Computed properties of Li2AgBiCl6 (R3)

The starting structure is a calculated one from the Alexandria database (agm004961060).

The geometry is from r2SCAN (our DFT code, 500 eV cutoff) under symmetry constraints. Single-point runs followed with the hybrid HSE06 (our DFT code). Values from PBEsol (our DFT code) follow a separate relaxation.

Computing times, on virtual CPUs of a shared AMD EPYC server
Method | k-points | One run
r2SCAN (our DFT code) | 5×5×5 | 60 s on 1 CPU
PBEsol (our DFT code) | 5×5×5 | 37 s on 1 CPU
r2SCAN+D3(BJ) (VASP) | 5×5×5 | not given
HSE06 (our DFT code) | 3×3×3 | 55 s on 1 CPU
DD-RSH-CAM+SOC (our DFT code) | 3×3×3 | 3.7 min on 4 CPUs
One run is the wall time to compute the 10-atom cell from scratch, at fixed geometry with those k-points, plus any analysis of its bands, orbitals and charges, which differs between methods. One run of DD-RSH-CAM+SOC (our DFT code) leaves out the run for its permittivity.

Spin-orbit coupling is left out of the properties listed below, though the crystal holds Bi.

The crystal is trigonal (R3). Its primitive cell in extended XYZ format, in Å:
10
Lattice="3.3364 1.9263 6.0188 -3.3364 1.9263 6.0188 0 -3.8526 6.0188" pbc="T T T"
Li 0 0 0.01
Li 0 0 9.29
Cl 0.859 -1.876 7.42
Cl -2.054 0.194 7.42
Cl 1.195 1.682 7.42
Cl -0.895 1.999 10.431
Cl 2.179 -0.224 10.431
Cl -1.284 -1.775 10.431
Ag 0 0 14.437
Bi 0 0 5.664

At 0 K, r2SCAN finds no imaginary vibration at the zone centre.

Property | Method and value
Band gap (eV) | r2SCAN gives 3.41, HSE06 gives 4.22, PBEsol gives 2.86
Formation energy (eV/atom) | r2SCAN gives −1.416, PBEsol gives −1.251
Volume per atom (Å³) | r2SCAN gives 23.21, PBEsol gives 22.46
Mean static permittivity | r2SCAN gives 13.0, PBEsol gives 13.0
Bulk modulus (GPa) | PBEsol gives 28
Harmonic-mean electron mass (m_e) | r2SCAN gives 0.844, PBEsol gives 0.775

In r2SCAN the gap is indirect; the valence edge is mainly Cl p and Ag d. rMS-RPBEl in the program VASP has no result, as its relaxation didn't settle in 14 steps.